Mg5SeS3Te (Cm)

Mg5SeS3Te was modelled from Ca5Se4Te (I4/m) by replacing Ca by Mg, then replacing 75% of the Se by S in an ordered pattern.

HSE06: hybrid DFT (VASP), gave the structure
r2SCAN: meta-GGA DFT (VASP), relaxed for itself
PET-OMAD-S: machine-learned potential, relaxed for itself

Computing times, on virtual CPUs of a shared Intel Xeon server
Method | k-points | One run
HSE06 (VASP) | 3×3×3 | 6.2 min on 2 CPUs
r2SCAN (VASP) | 6×6×6 | 3.5 min on 2 CPUs
M06 (VASP) | 3×3×3 | 5 min on 4 CPUs
PET-OMAD-S | n/a | under 1 s on 1 CPU
One run is the wall time to compute the 10-atom cell from scratch, at fixed geometry with those k-points, plus any analysis of its bands, orbitals and charges, which differs between methods. Semilocal runs correct the energies, forces and stresses of HSE06 (VASP) for a coarse k-mesh, and a single run's time leaves them out.

Spin-orbit coupling is left out of the properties listed below, though the crystal holds Te. The formation energy's elemental references include the S8 molecule. The HSE06 k-mesh is coarse, which can put its gap about 0.05 eV off.

Band gap (eV): HSE06 gives 2.72, r2SCAN gives 2.48
Formation energy (eV/atom): HSE06 gives −1.357, r2SCAN gives −1.439, PET-OMAD-S gives −1.265
Volume per atom (Å³): HSE06 gives 19.77, r2SCAN gives 19.87, PET-OMAD-S gives 19.67
Bulk modulus (GPa): PET-OMAD-S gives 64

In HSE06 the gap is indirect. M06 typically makes a semiconductor's gap 0.5 eV too wide. The hybrid M06 in the program VASP disagrees on the band gap, giving 3.49 eV.

At 0 K, PET-OMAD-S finds no imaginary vibration in a supercell of 80 atoms. Its HSE06 energy of mixing from Mg5Se4Te and Mg5S4Te in the I4/m structure is +4 meV/atom.

The crystal is monoclinic, Cm (No. 8), with a = 12.031 Å, b = 5.438 Å, c = 8.523 Å, β = 134.8°. Its sites are Mg 2a (0.9967, 0, 0.008), 2a (0.3992, 0, 0.223), 2a (0.6110, 0, 0.790), 2a (0.1824, 0, 0.564), 2a (0.8121, 0, 0.419); S 2a (0.6960, 0, 0.591), 2a (0.3019, 0, 0.404), 2a (0.8984, 0, 0.202); Se 2a (0.1039, 0, 0.801); Te 2a (0.4983, 0, 0.997).